Cd4MnTe5 (Imm2)

Cd4MnTe5 was derived from Cd4ZnTe5 (Imm2; itself made from CdTe by substitution) by replacing Zn by Mn.

Method
Structure relaxed by PBE in the program GPAW. Also run on that structure: the hybrid HSEsol (VASP). Relaxed separately: the machine-learned potential MACE-MPA-0.

Computing times, on virtual CPUs of a shared server
Method | k-points | One run
PBE (GPAW) | 6×6×6 | 9.1 min on 8 CPUs
HSEsol (VASP) | 3×3×3 | not given
MACE-MPA-0 | n/a | under 1 s on 1 CPU
One run is the wall time to compute the 10-atom cell from scratch, at fixed geometry with those k-points, plus any analysis of its bands, orbitals and charges, which differs between methods.

Spin-orbit coupling is left out of the properties listed below, though the crystal holds Te. The formation energy's elemental references include antiferromagnetic fcc Mn. The spins were started parallel, and another order may lie lower.

Structure
The crystal is orthorhombic, Imm2 (No. 44), with a = 4.635 Å, b = 23.087 Å, c = 6.522 Å. Its sites are Mn 2b (1/2, 0, 0.498); Cd 4d (0, 0.0975, 0.000), 4d (0, 0.3017, 0.000); Te 4d (0, 0.4046, 0.244), 4d (0, 0.1997, 0.246), 2a (0, 0, 0.271). Mn has 4 Te at 2.72 to 2.75 Å; Cd has 4 Te at 2.85 to 2.86 Å.

Properties
Band gap (eV): PBE gives 0.44, HSEsol gives 1.29
Formation energy (eV/atom): PBE gives −0.385, MACE-MPA-0 gives −0.426
Spin moment per atom (μB): PBE gives 0.50, HSEsol gives 0.50
Volume per atom (Å³): PBE gives 34.90, MACE-MPA-0 gives 36.02
Bulk modulus (GPa): MACE-MPA-0 gives 35

In PBE the valence edge is mainly Te p and Mn d; the conduction edge is mainly Te s and Cd s. mBJ in the program VASP has no result, as it failed a test of convergence.

Experiment
The measured band gap is 1.722 eV (Zhang et al., 2006; one of 2 reports; on samples of about this composition whose sites are disordered), while HSEsol gives 1.29 eV.

Stability
At 0 K, MACE-MPA-0 finds no imaginary vibration in a supercell of 40 atoms.